Relaxed structures: RuCuAl

One point defect at a time was put into RuCuAl: Cu vacancy; Ru vacancy. The perfect cell has 24 atoms. Its lattice was held, and the atoms relaxed.

A neutral Ru vacancy in RuCuAl (F-43m), 24-atom cell, relaxed in PBE (GPAW):
{"group": "F-43m", "cell": {"a": 11.363}, "sites": [["Al", "4a", 0, 0, 0], ["Al", "4b", 0, 0, 0.5], ["Al", "24g", 0.0156, 0.25, 0.75], ["Cu", "16e", 0.1196, 0.1196, 0.8804], ["Cu", "16e", 0.1652, 0.1652, 0.3348], ["Ru", "4d", 0.25, 0.25, 0.75], ["Ru", "24f", 0, 0, 0.2739]]}
